Relaxed structures: CsCdN3O6

One point defect at a time was put into CsCdN3O6: Cs interstitial; H interstitial. The perfect cell has 33 atoms. Its lattice was held, and the atoms relaxed.

CsCdN3O6 (R3), relaxed in r2SCAN+D3(BJ):
{"group": "R3", "cell": {"a": 7.69, "c": 9.349}, "sites": [["Cd", "3a", 0, 0, 0.4635], ["Cs", "3a", 0, 0, 0.0005], ["N", "9b", 0.1774, 0.3876, 0.3059], ["O", "9b", 0.009, 0.2347, 0.285], ["O", "9b", 0.1045, 0.7255, 0.4086]]}

A neutral H interstitial in CsCdN3O6 (R3), 33-atom cell, spin-polarized, relaxed in HSE06:
34
Lattice="-3.9092 -6.771 0 7.8185 0 0 0 0 9.4953" pbc="T T T"
Cs -3.832 -6.712 0.089
O -2.032 -3.975 0.647
O 0.687 -6.442 0.69
O 1.288 -2.964 0.684
Cd 3.928 -2.263 1.223
O 3.065 -5.157 2.723
O 6.797 -1.464 2.755
O 1.759 -0.109 2.77
N 3.794 -4.165 2.889
N 5.559 -1.43 2.895
N 2.268 -1.236 2.918
Cs -0.002 -4.546 3.197
O 4.577 -4.221 3.83
O 1.829 -1.906 3.844
O 5.134 -0.812 3.856
Cd 3.862 -6.743 4.403
O -0.989 -6.133 5.88
O -0.842 -3.006 5.883
N 2.406 -5.794 6.015
O 1.723 -4.72 5.993
N -2.201 -5.986 6.09
N -0.166 -1.987 6.092
Cs 3.743 -2.44 6.295
O 0.623 -2.041 7.033
H 6.285 -0.659 7.011
O 1.933 -6.577 7.097
O -2.497 -5.291 7.06
Cd -0.008 -4.596 7.547
O 5.749 -2.288 8.903
O 2.919 -3.754 9.129
O 3.126 -0.674 9.079
N -0.083 -6.429 9.236
N -1.579 -3.398 9.155
N 1.682 -3.672 9.265

A neutral H interstitial in CsCdN3O6 (R3), 33-atom cell, spin-polarized, relaxed in PBEsol:
34
Lattice="-3.8578 -6.6819 0 7.7156 0 0 0 0 9.3727" pbc="T T T"
Cs -3.805 -6.671 0.072
O 0.681 -6.376 0.694
O -1.974 -4.041 0.681
O 1.292 -2.951 0.7
Cd 3.857 -2.226 1.224
O 2.989 -5.05 2.616
O 6.73 -1.451 2.715
O 1.767 -0.044 2.681
N 3.717 -4.049 2.823
N 5.481 -1.402 2.886
N 2.247 -1.185 2.897
Cs -0.014 -4.451 3.172
O 4.508 -4.128 3.775
O 1.753 -1.811 3.848
O 5.08 -0.746 3.851
Cd 3.828 -6.588 4.306
O -0.958 -6.103 5.762
O 1.663 -4.613 5.808
N 2.492 -5.575 5.927
O -0.954 -3 5.858
N -2.178 -5.952 6.001
Cs 3.694 -2.392 6.241
N -0.357 -1.953 6.215
H 6.389 -0.625 6.69
O 2.032 -6.465 6.926
O -2.46 -5.276 7.004
O 0.558 -2.093 7.054
Cd 0.004 -4.572 7.457
O 5.634 -2.283 8.872
O 3.058 -0.682 8.913
O 2.912 -3.763 8.973
N -0.073 -6.354 9.088
N 1.668 -3.686 9.149
N -1.552 -3.405 9.075

A neutral H interstitial in CsCdN3O6 (R3), 33-atom cell, spin-polarized, relaxed in r2SCAN:
34
Lattice="-3.8653 -6.6949 0 7.7306 0 0 0 0 9.4012" pbc="T T T"
Cs -3.797 -6.651 0.085
O 0.642 -6.412 0.719
O -2.009 -3.933 0.661
O 1.296 -2.941 0.692
Cd 3.872 -2.241 1.211
O 3.004 -5.129 2.674
O 6.77 -1.506 2.682
O 1.762 -0.085 2.718
N 3.734 -4.125 2.858
N 5.527 -1.449 2.867
N 2.275 -1.22 2.888
Cs 0 -4.501 3.166
O 4.523 -4.196 3.81
O 1.817 -1.882 3.828
O 5.152 -0.8 3.849
Cd 7.688 0 4.359
O -0.956 -6.075 5.79
O -0.866 -2.955 5.8
O 1.692 -4.601 5.882
N -2.175 -5.934 6.027
N 2.402 -5.659 5.964
N -0.174 -1.934 6.026
Cs 3.725 -2.393 6.238
O -2.453 -5.229 7.012
O 0.61 -2.006 6.987
H 6.164 -0.616 7.006
O 1.857 -6.45 7.065
Cd -0.014 -4.537 7.476
O 5.675 -2.23 8.811
O 3.042 -0.688 8.946
O 2.911 -3.753 8.997
N -1.548 -3.348 9.068
N -0.124 -6.361 9.15
N 1.666 -3.662 9.16

A neutral H interstitial in CsCdN3O6 (R3), 33-atom cell, spin-polarized, relaxed in r2SCAN+D3(BJ):
34
Lattice="-3.8448 -6.6594 0 7.6896 0 0 0 0 9.3487" pbc="T T T"
Cs -3.777 -6.617 0.088
O 0.638 -6.378 0.719
O -1.994 -3.921 0.661
O 1.288 -2.926 0.691
Cd 3.85 -2.23 1.203
O 2.982 -5.104 2.655
O 6.741 -1.509 2.661
O 1.758 -0.081 2.7
N 3.712 -4.1 2.841
N 5.499 -1.449 2.851
N 2.272 -1.215 2.871
Cs 0 -4.479 3.149
O 4.502 -4.172 3.792
O 1.814 -1.878 3.809
O 5.131 -0.794 3.832
Cd 7.649 -0.003 4.333
O -0.949 -6.05 5.755
O 1.682 -4.564 5.841
O -0.868 -2.937 5.762
N 2.391 -5.621 5.93
N -2.169 -5.908 5.993
N -0.176 -1.917 5.987
Cs 3.711 -2.377 6.207
O 1.842 -6.408 7.031
O -2.446 -5.198 6.976
O 0.603 -1.985 6.952
H 6.129 -0.609 6.979
Cd -0.017 -4.512 7.433
O 5.646 -2.214 8.765
O 2.898 -3.742 8.939
O 3.019 -0.687 8.888
N -1.534 -3.331 9.019
N -0.128 -6.324 9.098
N 1.654 -3.649 9.106
